Relaxed structures: BaGaAl

One point defect at a time was put into BaGaAl: Ga-on-Al antisite; Ga vacancy. The perfect cell has 24 atoms. Its lattice was held, and the atoms relaxed.

BaGaAl (P4/nmm), relaxed in PBEsol:
{"group": "P4/nmm", "origin": 2, "cell": {"a": 4.444, "c": 8.127}, "sites": [["Al", "2a", 0.25, 0.75, 0], ["Ba", "2c", 0.25, 0.25, 0.3234], ["Ga", "2c", 0.25, 0.25, 0.8073]]}

BaGaAl (P4/nmm), relaxed in r2SCAN+SOC:
{"group": "P4/nmm", "origin": 2, "cell": {"a": 4.478, "c": 8.354}, "sites": [["Al", "2a", 0.25, 0.75, 0], ["Ba", "2c", 0.25, 0.25, 0.3199], ["Ga", "2c", 0.25, 0.25, 0.8137]]}

A neutral Ga-on-Al antisite in BaGaAl (P4/nmm), 24-atom cell, relaxed in r2SCAN:
{"group": "I-4m2", "cell": {"a": 8.959, "c": 16.721}, "sites": [["Al", "2a", 0, 0, 0], ["Al", "4f", 0, 0.5, 0.0008], ["Al", "8g", 0.2475, 0.2475, 0], ["Ba", "8i", 0, 0.2479, 0.3417], ["Ba", "8i", 0, 0.2507, 0.8397], ["Ga", "2b", 0, 0, 0.5], ["Ga", "8i", 0, 0.2494, 0.0941], ["Ga", "8i", 0, 0.2515, 0.592]]}

A neutral Ga-on-Al antisite in BaGaAl (P4/nmm), 24-atom cell, relaxed in PBEsol:
{"group": "I-4m2", "cell": {"a": 8.887, "c": 16.253}, "sites": [["Al", "2a", 0, 0, 0], ["Al", "4f", 0, 0.5, 0.0011], ["Al", "8g", 0.2475, 0.2475, 0], ["Ba", "8i", 0, 0.2478, 0.3399], ["Ba", "8i", 0, 0.2509, 0.8379], ["Ga", "2b", 0, 0, 0.5], ["Ga", "8i", 0, 0.2493, 0.0975], ["Ga", "8i", 0, 0.2512, 0.595]]}

A neutral Ga-on-Al antisite in BaGaAl (P4/nmm), 24-atom cell, relaxed in r2SCAN+SOC:
{"group": "I-4m2", "cell": {"a": 8.957, "c": 16.708}, "sites": [["Al", "2b", 0, 0, 0.5], ["Al", "4f", 0, 0.5, 0.5008], ["Al", "8g", 0.2474, 0.2474, 0.5], ["Ba", "8i", 0, 0.2478, 0.8417], ["Ba", "8i", 0, 0.2508, 0.3395], ["Ga", "2a", 0, 0, 0], ["Ga", "8i", 0, 0.2494, 0.5942], ["Ga", "8i", 0, 0.2515, 0.092]]}

A neutral Ga vacancy in BaGaAl (P4/nmm), 24-atom cell, relaxed in r2SCAN:
{"group": "I4mm", "cell": {"a": 8.959, "c": 16.721}, "sites": [["Al", "8d", 0, 0.2404, 0.497], ["Al", "8d", 0, 0.2547, 0.0012], ["Ba", "2a", 0, 0, 0.1514], ["Ba", "2a", 0, 0, 0.6652], ["Ba", "4b", 0, 0.5, 0.1611], ["Ba", "8c", 0.2486, 0.2486, 0.8426], ["Ga", "2a", 0, 0, 0.9118], ["Ga", "4b", 0, 0.5, 0.4076], ["Ga", "8c", 0.2477, 0.2477, 0.5918]]}

A neutral Ga vacancy in BaGaAl (P4/nmm), 24-atom cell, relaxed in PBEsol:
{"group": "I4mm", "cell": {"a": 8.887, "c": 16.253}, "sites": [["Al", "8d", 0, 0.2389, 0.4966], ["Al", "8d", 0, 0.254, 0.0012], ["Ba", "2a", 0, 0, 0.154], ["Ba", "2a", 0, 0, 0.6681], ["Ba", "4b", 0, 0.5, 0.1626], ["Ba", "8c", 0.2488, 0.2488, 0.8398], ["Ga", "2a", 0, 0, 0.9083], ["Ga", "4b", 0, 0.5, 0.4046], ["Ga", "8c", 0.2479, 0.2479, 0.5952]]}

A neutral Ga vacancy in BaGaAl (P4/nmm), 24-atom cell, relaxed in r2SCAN+SOC:
{"group": "I4mm", "cell": {"a": 8.957, "c": 16.708}, "sites": [["Al", "8d", 0, 0.2406, 0.4971], ["Al", "8d", 0, 0.2547, 0.0012], ["Ba", "2a", 0, 0, 0.1515], ["Ba", "2a", 0, 0, 0.6649], ["Ba", "4b", 0, 0.5, 0.1611], ["Ba", "8c", 0.2486, 0.2486, 0.8425], ["Ga", "2a", 0, 0, 0.9117], ["Ga", "4b", 0, 0.5, 0.4075], ["Ga", "8c", 0.2478, 0.2478, 0.5919]]}
